Relaxed structures: MoGeSi

Films of MoGeSi with (110) faces were cut to different thicknesses. Each has the bulk's composition, and bare surfaces. The in-plane lattice was held at the bulk's, and all atoms relaxed.

The (110) surface of MoGeSi (I4mm), 6.9 Å film, relaxed in PBE (Quantum ESPRESSO):
9
Lattice="4.6312 0 0 -2.3156 4.0412 0 0 0 17.6315" pbc="T T F"
Ge 2.316 2.731 6.358
Mo 2.316 0.031 6.646
Si 0 1.306 6.573
Si 2.316 1.316 8.816
Ge 0 2.696 8.816
Mo 2.316 4.017 8.816
Mo 2.316 0.031 10.985
Si 0 1.306 11.059
Ge 2.316 2.731 11.273
